Crystal record: Ni8CN (Fm-3m)

This crystal was built from Fe4N (Pm-3m) by replacing 50% of the N by C in an ordered pattern, then replacing Fe by Ni.

How was it computed?
We optimised the atoms and lattice with plane-wave PBE, keeping the symmetry. We then ran the hybrid HSE06 and r2SCAN on the result. For comparison we relaxed it with the machine-learned potential MACE-MPA-0.

Computing times, on virtual CPUs of a shared Intel Xeon (Granite Rapids) server
Method | k-points | One run
PBE | 8×8×8 | 68 s on 2 CPUs
r2SCAN | 8×8×8 | 3.4 min on 1 CPU
HSE06 | 4×4×4 | 3.3 min on 6 CPUs
MACE-MPA-0 | n/a | under 1 s on 1 CPU
One run is the wall time to compute the 10-atom cell from scratch, at fixed geometry with those k-points, plus any analysis of its bands, orbitals and charges, which differs between methods.

The density of states is a broadened average over interpolated bands, and can be 20% or more from the value at the Fermi level itself. The formation energy's elemental references include diamond-cubic C. The spins were started parallel, and another order may lie lower.

Where are the atoms?
The crystal is cubic, Fm-3m (No. 225), with a = 7.467 Å. Its sites are C 4b (0, 0, 1/2); N 4a (0, 0, 0); Ni 24e (0, 0, 0.251), 8c (1/4, 1/4, 1/4).

What is known of its stability?
At 0 K, MACE-MPA-0 finds no imaginary vibration in a supercell of 80 atoms. In PBE it is unstable against its elements.

What does the calculation predict?
Property | Method and value
Formation energy (eV/atom) | PBE gives 0.144, MACE-MPA-0 gives 0.099
Spin moment per atom (μB) | PBE gives 0.27, HSE06 gives 0.33, r2SCAN gives 0.42
Volume per atom (Å³) | PBE gives 10.41, MACE-MPA-0 gives 10.18
Bulk modulus (GPa) | MACE-MPA-0 gives 211
Density of states at E_F (states/eV per atom) | PBE gives 1.59, r2SCAN gives 1.32

It has no band gap in PBE, and the states at the Fermi level are mainly Ni d.